Crystal record: CsSbTeO6 (P312)

CsSbTeO6 was derived from FrNbTeO6 (P312; itself a constructed crystal) by replacing Fr by Cs, then replacing Nb by Sb.

Our DFT code relaxed the cell in r2SCAN, with our DFT code's soft PAW datasets, plane waves to 500 eV, Gaussian smearing of 0.02 eV. That geometry also served for the hybrid HSE06 (VASP). A copy was also relaxed with PBEsol (our DFT code).

Computing times, on virtual CPUs of a shared AMD EPYC server
Method | k-points | One run
r2SCAN (our DFT code) | 5×5×4 | 45 s on 1 CPU
PBEsol (our DFT code) | 5×5×4 | 28 s on 1 CPU
r2SCAN+rVV10 (our DFT code) | 5×5×4 | 23 s on 1 CPU
HSE06 (VASP) | 3×3×3 | not given
One run is the wall time to compute the 9-atom cell from scratch, at fixed geometry with those k-points, plus any analysis of its bands, orbitals and charges, which differs between methods. Semilocal runs correct the energies, forces and stresses of HSE06 (VASP) for a coarse k-mesh, and a single run's time leaves them out.

Spin-orbit coupling is left out of the properties listed below, though the crystal holds Sb and Te. The HSE06 k-mesh is coarse, which can put its gap about 0.05 eV off.

The crystal is trigonal (P312). Its primitive cell in JSON:
{"lattice_angstrom": [[4.5565, 2.6307, 0.0], [-4.5565, 2.6307, 0.0], [0.0, 0.0, 6.8433]], "species": ["O", "O", "O", "O", "O", "O", "Sb", "Te", "Cs"], "fractional": [[0.3901, 0.0083, 0.6615], [0.9917, 0.3818, 0.6615], [0.6182, 0.6099, 0.6615], [0.9917, 0.6099, 0.3385], [0.6182, 0.0083, 0.3385], [0.3901, 0.3818, 0.3385], [0.3333, 0.6667, 0.5], [0.6667, 0.3333, 0.5], [0.0, 0.0, 0.0]]}

At 0 K, r2SCAN finds no imaginary vibration at the zone centre.

Property | r2SCAN | HSE06 | PBEsol
Band gap (eV) | 3.46 | 4.45 | 2.76
Formation energy (eV/atom) | −1.495 | n/a | −1.426
Volume per atom (Å³) | 18.23 | n/a | 18.14
Mean static permittivity | 6.7 | n/a | 7.4
Bulk modulus (GPa) | n/a | n/a | 52

In r2SCAN the gap is indirect; the valence edge is mainly O p.

A sample of this composition has been made, with a cell that fits Fd-3m (Simon, 2010).